Relaxed structures: YGaI4

Sheets with different numbers of (100) layers were taken from layered YGaI4, stacked as in the bulk. Indices refer to the conventional cell of the ordered crystal (C2/m). On the hexagonal axes of the simpler crystal in which Ga and Y aren't told apart, (100) is of the type {0001}. Each sheet stands free in vacuum, and its atoms and in-plane lattice relaxed.

YGaI4 (C2/m), relaxed in LDA (SIESTA):
{"group": "C2/m", "cell": {"a": 15.037, "b": 4.284, "c": 7.791, "beta": 119.29}, "sites": [["Ga", "2d", 0, 0.5, 0.5], ["I", "4i", 0.1302, 0, 0.819], ["I", "4i", 0.1325, 0.5, 0.2828], ["Y", "2a", 0, 0, 0]]}

A sheet of YGaI4 (C2/m), 1 layer, relaxed in r2SCAN+rVV10 (our DFT code):
6
Lattice="7.9828 0 0 0 4.3994 0 0 0 16.5777" pbc="T T F"
I 2.413 0 6.547
I 6.743 2.2 6.539
Y 0 0 8.289
Ga 3.991 2.2 8.289
I 5.57 0 10.031
I 1.239 2.2 10.038

A sheet of YGaI4 (C2/m), 1 layer, relaxed in rVV10 (our DFT code):
6
Lattice="8.0608 0 0 0 4.4293 0 0 0 16.5777" pbc="T T F"
I 2.417 0 6.507
I 6.818 2.215 6.512
Y 0 0 8.289
Ga 4.03 2.215 8.289
I 5.644 0 10.07
I 1.243 2.215 10.066

A sheet of YGaI4 (C2/m), 1 layer, relaxed in LDA (SIESTA):
6
Lattice="7.7833 0 0 0 4.2643 0 0 0 16.5777" pbc="T T F"
I 2.357 0 6.559
I 6.549 2.132 6.559
Y 0 0 8.289
Ga 3.892 2.132 8.289
I 5.426 0 10.019
I 1.234 2.132 10.019

A sheet of YGaI4 (C2/m), 2 layers, relaxed in r2SCAN+rVV10 (our DFT code):
12
Lattice="7.9683 0 0 0 4.4009 0 0 0 23.3261" pbc="T T F"
I 2.398 0 6.492
I 6.726 2.2 6.491
Y 7.961 0 8.241
Ga 3.977 2.2 8.228
I 5.536 0 9.957
I 1.23 2.2 9.999
I 2.936 0 13.327
I 6.598 2.2 13.369
Ga 0.189 0 15.098
Y 4.173 2.2 15.085
I 5.407 0 16.835
I 1.767 2.2 16.834

A sheet of YGaI4 (C2/m), 2 layers, relaxed in rVV10 (our DFT code):
12
Lattice="8.0515 0 0 0 4.4335 0 0 0 23.3261" pbc="T T F"
I 2.405 0 6.487
I 6.814 2.217 6.502
Y 8.049 0 8.28
Ga 4.018 2.217 8.256
I 5.61 0 10.018
I 1.238 2.217 10.069
I 2.971 0 13.257
I 6.65 2.217 13.308
Y 4.211 2.217 15.047
Ga 0.191 0 15.07
I 5.446 0 16.824
I 1.804 2.217 16.839

A sheet of YGaI4 (C2/m), 2 layers, relaxed in LDA (SIESTA):
12
Lattice="7.7878 0 0 0 4.2744 0 0 0 23.3261" pbc="T T F"
I 2.329 0 6.65
I 6.539 2.137 6.657
Y 7.765 0 8.387
Ga 3.87 2.137 8.367
I 5.392 0 10.089
I 1.214 2.137 10.124
I 2.858 0 13.202
I 6.467 2.137 13.237
Y 4.094 2.137 14.939
Ga 0.201 0 14.959
I 5.32 0 16.669
I 1.742 2.137 16.676

A sheet of YGaI4 (C2/m), 3 layers, relaxed in r2SCAN+rVV10 (our DFT code):
18
Lattice="7.9661 0 0 0 4.4012 0 0 0 30.0746" pbc="T T F"
I 2.397 0 6.461
I 6.721 2.201 6.459
Y 7.956 0 8.209
Ga 3.973 2.201 8.196
I 5.53 0 9.923
I 1.227 2.201 9.967
I 2.93 0 13.279
I 6.585 2.201 13.319
Ga 0.181 0 15.037
Y 4.164 2.201 15.037
I 5.399 0 16.795
I 1.743 2.201 16.755
I 7.101 2.201 20.107
I 2.798 0 20.152
Y 0.372 0 21.866
Ga 4.356 2.201 21.878
I 5.932 0 23.613
I 1.607 2.201 23.615

A sheet of YGaI4 (C2/m), 3 layers, relaxed in rVV10 (our DFT code):
18
Lattice="8.0553 0 0 0 4.4362 0 0 0 30.0746" pbc="T T F"
I 2.4 0 6.487
I 6.813 2.218 6.502
Y 8.048 0 8.279
Ga 4.014 2.218 8.255
I 5.607 0 10.014
I 1.234 2.218 10.068
I 2.975 0 13.247
I 6.642 2.218 13.291
Ga 0.183 0 15.037
Y 4.211 2.218 15.037
I 5.447 0 16.827
I 1.779 2.218 16.783
I 7.188 2.218 20.006
I 2.815 0 20.061
Y 0.373 0 21.796
Ga 4.408 2.218 21.82
I 6.021 0 23.588
I 1.609 2.218 23.573

A sheet of YGaI4 (C2/m), 3 layers, relaxed in LDA (SIESTA):
18
Lattice="7.7881 0 0 0 4.2781 0 0 0 30.0746" pbc="T T F"
I 2.322 0 6.745
I 6.533 2.139 6.753
Y 7.758 0 8.482
Ga 3.863 2.139 8.46
I 5.383 0 10.181
I 1.204 2.139 10.219
I 2.843 0 13.297
I 6.438 2.139 13.327
Ga 0.177 0 15.037
Y 4.071 2.139 15.037
I 1.704 2.139 16.748
I 5.299 0 16.777
I 2.76 0 19.893
I 6.938 2.139 19.855
Y 0.385 0 21.592
Ga 4.28 2.139 21.614
I 5.82 0 23.329
I 1.609 2.139 23.322
